Relaxed structures: Ga3NAs2

Biaxial strain was applied to Ga3NAs2 in the (10-10) plane. Positive strain is tensile. Indices refer to the conventional cell of the ordered crystal (P3m1). The atoms and the rest of the lattice relaxed, so that the only stress is the imposed one.

Ga3NAs2 (P3m1), relaxed in HSEsol (our DFT code):
{"group": "P3m1", "cell": {"a": 3.722, "c": 9.177}, "sites": [["As", "1b", "1/3", "2/3", 0.9863], ["As", "1c", "2/3", "1/3", 0.3509], ["Ga", "1a", 0, 0, 0.88], ["Ga", "1b", "1/3", "2/3", 0.2482], ["Ga", "1c", "2/3", "1/3", 0.6149], ["N", "1a", 0, 0, 0.6697]]}

Ga3NAs2 (P3m1), -1.2% biaxial strain in the (10-10) plane, relaxed in r2SCAN (our DFT code):
{"group": "Cm", "cell": {"a": 6.596, "b": 3.712, "c": 9.117, "beta": 90.27}, "sites": [["As", "2a", 0.3341, 0, 0.3495], ["As", "2a", 0.4982, 0.5, 0.9858], ["Ga", "2a", 0.0037, 0, 0.2491], ["Ga", "2a", 0.168, 0.5, 0.8815], ["Ga", "2a", 0.3257, 0, 0.6147], ["N", "2a", 0.1703, 0.5, 0.6693]]}

Ga3NAs2 (P3m1), -1.2% biaxial strain in the (10-10) plane, relaxed in PBEsol (our DFT code):
{"group": "Cm", "cell": {"a": 6.562, "b": 3.697, "c": 9.147, "beta": 90.34}, "sites": [["As", "2a", 0.334, 0, 0.3508], ["As", "2a", 0.4978, 0.5, 0.9864], ["Ga", "2a", 0.0034, 0, 0.2485], ["Ga", "2a", 0.1673, 0.5, 0.8797], ["Ga", "2a", 0.3286, 0, 0.6161], ["N", "2a", 0.1689, 0.5, 0.6683]]}

Ga3NAs2 (P3m1), -1.2% biaxial strain in the (10-10) plane, relaxed in MS-PBEl (VASP):
{"group": "Cm", "cell": {"a": 6.63, "b": 3.745, "c": 9.152, "beta": 90.18}, "sites": [["As", "2a", 0.332, 0, 0.3491], ["As", "2a", 0.498, 0.5, 0.9861], ["Ga", "2a", 0.0011, 0, 0.2508], ["Ga", "2a", 0.1679, 0.5, 0.8805], ["Ga", "2a", 0.3315, 0, 0.6148], ["N", "2a", 0.1695, 0.5, 0.6686]]}

Ga3NAs2 (P3m1), -1.2% biaxial strain in the (10-10) plane, relaxed in HSE06 (our DFT code):
{"group": "Cm", "cell": {"a": 6.616, "b": 3.715, "c": 9.138, "beta": 90.23}, "sites": [["As", "2a", 0.3347, 0, 0.3499], ["As", "2a", 0.4981, 0.5, 0.9857], ["Ga", "2a", 0.0046, 0, 0.2491], ["Ga", "2a", 0.1682, 0.5, 0.8811], ["Ga", "2a", 0.3229, 0, 0.6148], ["N", "2a", 0.1715, 0.5, 0.6694]]}

Ga3NAs2 (P3m1), +1.2% biaxial strain in the (10-10) plane, relaxed in r2SCAN (our DFT code):
{"group": "Cm", "cell": {"a": 6.442, "b": 3.802, "c": 9.339, "beta": 90.28}, "sites": [["As", "2a", 0.1661, 0.5, 0.3502], ["As", "2a", 0.4989, 0.5, 0.9864], ["Ga", "2a", 0.0018, 0, 0.2477], ["Ga", "2a", 0.1626, 0.5, 0.6143], ["Ga", "2a", 0.335, 0, 0.8801], ["N", "2a", 0.3356, 0, 0.6712]]}

Ga3NAs2 (P3m1), +1.2% biaxial strain in the (10-10) plane, relaxed in PBEsol (our DFT code):
{"group": "Cm", "cell": {"a": 6.418, "b": 3.787, "c": 9.369, "beta": 90.33}, "sites": [["As", "2a", 0.1664, 0.5, 0.3513], ["As", "2a", 0.4985, 0.5, 0.987], ["Ga", "2a", 0.0021, 0, 0.2472], ["Ga", "2a", 0.1637, 0.5, 0.6157], ["Ga", "2a", 0.3344, 0, 0.8785], ["N", "2a", 0.3349, 0, 0.6704]]}

Ga3NAs2 (P3m1), +1.2% biaxial strain in the (10-10) plane, relaxed in MS-PBEl (VASP):
{"group": "Cm", "cell": {"a": 6.502, "b": 3.836, "c": 9.375, "beta": 90.16}, "sites": [["As", "2a", 0.0008, 0, 0.0135], ["As", "2a", 0.3337, 0, 0.6503], ["Ga", "2a", 0.165, 0.5, 0.1211], ["Ga", "2a", 0.3379, 0, 0.3853], ["Ga", "2a", 0.4983, 0.5, 0.7507], ["N", "2a", 0.1643, 0.5, 0.3292]]}

Ga3NAs2 (P3m1), +1.2% biaxial strain in the (10-10) plane, relaxed in HSE06 (our DFT code):
{"group": "Cm", "cell": {"a": 6.448, "b": 3.805, "c": 9.36, "beta": 90.26}, "sites": [["As", "2a", 0.0012, 0, 0.0137], ["As", "2a", 0.3335, 0, 0.6494], ["Ga", "2a", 0.1652, 0.5, 0.1203], ["Ga", "2a", 0.3378, 0, 0.3855], ["Ga", "2a", 0.4978, 0.5, 0.7523], ["N", "2a", 0.1644, 0.5, 0.3288]]}

Ga3NAs2 (P3m1), +2.4% biaxial strain in the (10-10) plane, relaxed in r2SCAN (our DFT code):
{"group": "Cm", "cell": {"a": 6.392, "b": 3.847, "c": 9.449, "beta": 90.52}, "sites": [["As", "2a", 0.002, 0, 0.0135], ["As", "2a", 0.3348, 0, 0.6498], ["Ga", "2a", 0.1635, 0.5, 0.1204], ["Ga", "2a", 0.3401, 0, 0.3859], ["Ga", "2a", 0.4969, 0.5, 0.7527], ["N", "2a", 0.1627, 0.5, 0.3277]]}

Ga3NAs2 (P3m1), +2.4% biaxial strain in the (10-10) plane, relaxed in PBEsol (our DFT code):
{"group": "Cm", "cell": {"a": 6.366, "b": 3.832, "c": 9.48, "beta": 90.63}, "sites": [["As", "2a", 0.0024, 0, 0.013], ["As", "2a", 0.3345, 0, 0.6488], ["Ga", "2a", 0.1643, 0.5, 0.1218], ["Ga", "2a", 0.3384, 0, 0.3846], ["Ga", "2a", 0.4966, 0.5, 0.7533], ["N", "2a", 0.1638, 0.5, 0.3284]]}

Ga3NAs2 (P3m1), +2.4% biaxial strain in the (10-10) plane, relaxed in HSE06 (our DFT code):
{"group": "Cm", "cell": {"a": 6.395, "b": 3.85, "c": 9.471, "beta": 90.51}, "sites": [["As", "2a", 0.0022, 0, 0.0136], ["As", "2a", 0.3344, 0, 0.6493], ["Ga", "2a", 0.1636, 0.5, 0.1209], ["Ga", "2a", 0.3407, 0, 0.3857], ["Ga", "2a", 0.4965, 0.5, 0.7527], ["N", "2a", 0.1627, 0.5, 0.3278]]}

Ga3NAs2 (P3m1), +2.4% biaxial strain in the (10-10) plane, relaxed in HSEsol (our DFT code):
{"group": "Cm", "cell": {"a": 6.329, "b": 3.812, "c": 9.398, "beta": 90.59}, "sites": [["As", "2a", 0.1657, 0.5, 0.3512], ["As", "2a", 0.4975, 0.5, 0.9867], ["Ga", "2a", 0.0037, 0, 0.2471], ["Ga", "2a", 0.1604, 0.5, 0.6144], ["Ga", "2a", 0.3361, 0, 0.8789], ["N", "2a", 0.3367, 0, 0.6718]]}

Ga3NAs2 (P3m1), +2.4% biaxial strain in the (10-10) plane, relaxed in LDA (CP2K):
{"group": "Cm", "cell": {"a": 6.327, "b": 3.809, "c": 9.422, "beta": 90.62}, "sites": [["As", "2a", 0.0024, 0, 0.0131], ["As", "2a", 0.3346, 0, 0.649], ["Ga", "2a", 0.1642, 0.5, 0.1214], ["Ga", "2a", 0.338, 0, 0.3849], ["Ga", "2a", 0.4967, 0.5, 0.7532], ["N", "2a", 0.1641, 0.5, 0.3285]]}

Ga3NAs2 (P3m1), +2.4% biaxial strain in the (10-10) plane, other dimensions held, relaxed in r2SCAN (our DFT code):
{"group": "Cm", "cell": {"a": 6.507, "b": 3.847, "c": 9.449, "beta": 90.0}, "sites": [["As", "2a", 0.0011, 0, 0.014], ["As", "2a", 0.3344, 0, 0.6506], ["Ga", "2a", 0.1644, 0.5, 0.1198], ["Ga", "2a", 0.3392, 0, 0.3859], ["Ga", "2a", 0.4981, 0.5, 0.7523], ["N", "2a", 0.1628, 0.5, 0.3274]]}

Ga3NAs2 (P3m1), +2.4% biaxial strain in the (10-10) plane, other dimensions held, relaxed in PBEsol (our DFT code):
{"group": "Cm", "cell": {"a": 6.482, "b": 3.832, "c": 9.48, "beta": 90.0}, "sites": [["As", "2a", 0.0017, 0, 0.0135], ["As", "2a", 0.3342, 0, 0.6496], ["Ga", "2a", 0.1651, 0.5, 0.1214], ["Ga", "2a", 0.3374, 0, 0.3845], ["Ga", "2a", 0.4978, 0.5, 0.7528], ["N", "2a", 0.1637, 0.5, 0.3281]]}

Ga3NAs2 (P3m1), +2.4% biaxial strain in the (10-10) plane, other dimensions held, relaxed in HSE06 (our DFT code):
{"group": "Cm", "cell": {"a": 6.512, "b": 3.85, "c": 9.471, "beta": 90.0}, "sites": [["As", "2a", 0.0011, 0, 0.0142], ["As", "2a", 0.3341, 0, 0.6502], ["Ga", "2a", 0.1644, 0.5, 0.1202], ["Ga", "2a", 0.3398, 0, 0.3858], ["Ga", "2a", 0.4978, 0.5, 0.7522], ["N", "2a", 0.1627, 0.5, 0.3274]]}
